Relaxed structures: SnGe2Si3N8

In SnGe2Si3N8, one Si atom in 9 (site 2 of 3) was replaced by Al or Bi. All runs used one cell of 42 atoms, in which the atoms and the lattice relaxed.

Al substituting for Si (site 2 of 3) in SnGe2Si3N8 (Pm), 1 in 9, spin-polarized, relaxed in PBE:
42
Lattice="-3.9032 0 -6.9594 8.1059 0 0.0062 0 -9.2237 0" pbc="T T T"
N -1.408 -7.674 -6.714
N -1.408 -4.625 -6.714
N -1.467 -1.537 -6.638
Si -1.423 -9.193 -5.763
Si -1.409 -6.149 -5.793
Si -1.423 -3.105 -5.763
Ge 1.841 -6.149 -5.385
Ge 1.831 -3.071 -5.383
Ge 1.831 -0.004 -5.383
N 2.804 -7.683 -4.902
N 2.804 -4.615 -4.902
N 2.734 -1.537 -4.94
N 0.045 -9.194 -4.786
N 0.044 -6.149 -4.792
N 0.045 -3.104 -4.786
N 5.277 -6.149 -4.665
N 5.327 -9.119 -4.647
N 5.327 -3.179 -4.647
Si 4.441 -7.677 -4.178
Si 4.441 -4.621 -4.178
Al 4.441 -1.537 -4.156
Sn -0.254 -9.222 -2.789
Sn -0.236 -6.149 -2.787
Sn -0.254 -3.076 -2.789
N 4.222 -7.685 -2.405
N 4.222 -4.613 -2.405
N 4.18 -1.537 -2.284
N 1.709 -6.149 -2.214
N 1.681 -3.071 -2.162
N 1.681 -0.004 -2.162
N 6.946 -1.537 -1.952
N 6.99 -7.68 -1.912
N 6.99 -4.618 -1.912
Ge 2.514 -7.688 -1.637
Ge 2.514 -4.611 -1.637
Ge 2.488 -1.537 -1.562
Si 5.46 -7.684 -1.173
Si 5.46 -4.614 -1.173
Si 5.452 -1.537 -1.133
N 5.374 -9.206 -0.262
N 5.366 -6.149 -0.27
N 5.374 -3.092 -0.262
